Na2PdI2Br4 (I4/mmm)

Na2PdI2Br4 was built from Cs2PdI2Br4 (I4/mmm) by replacing Cs by Na.

How was it computed?
Our DFT code relaxed the cell in r2SCAN, with our DFT code's soft PAW datasets, plane waves to 500 eV, Gaussian smearing of 0.02 eV. That geometry also served for the hybrid HSE06+D3(BJ) (our DFT code). A copy was also relaxed with LDA (our DFT code).

Computing times, on virtual CPUs of a shared Intel Xeon (Granite Rapids) server
Method | k-points | One run
r2SCAN (our DFT code) | 5×5×5 | 1.9 min on 1 CPU
r2SCAN (GPAW) | 5×5×5 | not given
LDA (our DFT code) | 5×5×5 | 67 s on 1 CPU
HSE06+D3(BJ) (our DFT code) | 3×3×3 | 2.6 min on 2 CPUs
One run is the wall time to compute the 9-atom cell from scratch, at fixed geometry with those k-points, plus any analysis of its bands, orbitals and charges, which differs between methods.

A machine-learned potential finds that this structure, once disturbed, distorts and gains at least 82 meV per atom. Spin-orbit coupling is left out of the properties listed below, though the crystal holds I. The formation energy's elemental references include the Br2 molecule and the I2 molecule. A review of the runs doubts the band gap from HSE06+D3(BJ) (our DFT code), as the k-points may have missed a band edge, or a crossing of bands.

Where are the atoms?
data_Na2PdI2Br4
_symmetry_space_group_name_H-M 'I4/mmm'
_symmetry_Int_Tables_number 139
_cell_length_a 8.202
_cell_length_b 8.202
_cell_length_c 8.713
_cell_angle_alpha 90
_cell_angle_beta 90
_cell_angle_gamma 90
loop_
_atom_site_label
_atom_site_fract_x
_atom_site_fract_y
_atom_site_fract_z
Br1 0.2118 0.2118 0
Pd1 0 0 0
I1 0 0 0.3345
Na1 0 0.5 0.25

Pd has 4 Br at 2.46 and 2 I at 2.91 Å.

What does the calculation predict?
Property | r2SCAN | HSE06+D3(BJ) | LDA
Band gap (eV) | 0.38 | 1.10 | 0.00
Formation energy (eV/atom) | −0.935 | n/a | −0.996
Volume per atom (Å³) | 32.57 | n/a | 28.99
Harmonic-mean electron mass (m_e) | 0.122 | n/a | n/a

In r2SCAN the gap is indirect; the valence edge is mainly I p and Br p; the conduction edge is mainly I p.

What is known of its stability?
At 0 K, LDA finds it unstable, with imaginary vibration at the zone centre (down to 77i cm⁻¹).